Crystal record: TaVC (Cm)

The starting structure is that of Ta2N (P-31m), with half of the Ta replaced by V and N replaced by C in one ordered arrangement.

The geometry is from r2SCAN (our DFT code, 500 eV cutoff) under symmetry constraints. Values from the hybrid HSE06 (our DFT code) follow a separate relaxation.

Computing times, on virtual CPUs of a shared AMD EPYC server
Method | k-points | One run
r2SCAN (our DFT code) | 7×7×7 | 2 min on 1 CPU
SCAN+rVV10 (VASP) | 7×7×7 | not given
r2SCAN+SOC (our DFT code) | 7×7×7 | 3 min on 8 CPUs
HSE06 (our DFT code) | 7×7×7 | 1.8 min on 6 CPUs
HISS (our DFT code) | 7×7×7 | 1.7 min on 6 CPUs
PBEsol+DMFT (w2dynamics) | 8×8×8 | not given
One run is the wall time to compute the 9-atom cell from scratch, at fixed geometry with those k-points, plus any analysis of its bands, orbitals and charges, which differs between methods. DMFT's k-points and times are for primitive cells, which can have fewer atoms, and one run covers its bands and all the iterations of its loop.

The formation energy's elemental references include diamond-cubic C. The resistivity is only the part that phonons cause in a perfect, ordered crystal, by the Boltzmann equation with harmonic phonons and no thermal expansion. In tests, half of 74 compounds measured 1.1 to 2 times r2SCAN's value, or 1.2 to 2.1 times PBEsol's, in part from their defects. A quarter measured more, carbides often several times as much, and a few about a third less than was computed. Spin-orbit coupling is left out, and can matter with Ta: in tests with Ta, W, Re, Ir and Pt, leaving it out put the resistivity 4 to 36% low. The mean over directions is the inverse of the mean conductivity, and is near a polycrystal's value. HSE06 tends to make a metal's bands too wide and its moments too large, so a GGA is often nearer to measurement.

The crystal is monoclinic (Cm). Its primitive cell in POSCAR format:
TaVC
1.0
2.6013 -4.5218 -0.0123
2.6013 4.5218 -0.0123
-0.023 0 4.7358
C V Ta
3 3 3
Direct
0.3243 0.6569 0.4919
0.6569 0.3243 0.4919
0.0242 0.0242 0.0112
0.9969 0.3383 0.2515
0.3383 0.9969 0.2515
0.3378 0.3378 0.7478
0.6569 0.6569 0.2404
0.002 0.6628 0.7569
0.6628 0.002 0.7569

Property | r2SCAN | HSE06
Formation energy (eV/atom) | −0.577 | −0.615
Volume per atom (Å³) | 12.38 | 12.22
Resistivity from phonons at 300 K (mean over directions), in μΩ cm | 40.8 | n/a

It has no band gap in r2SCAN, and the states at the Fermi level are mainly V d and Ta d. It has none in HSE06 or HISS either. Dynamical mean-field theory (PBEsol+DMFT in w2dynamics; U = 4.9 eV and J = 0.64 eV on V d) describes the paramagnet at 600 K. Such results depend on U and J. The paramagnet is a Fermi liquid. It has a mass enhancement of 1.1 and no large unscreened d moment.

At 0 K, r2SCAN finds no imaginary vibration in a supercell of 108 atoms.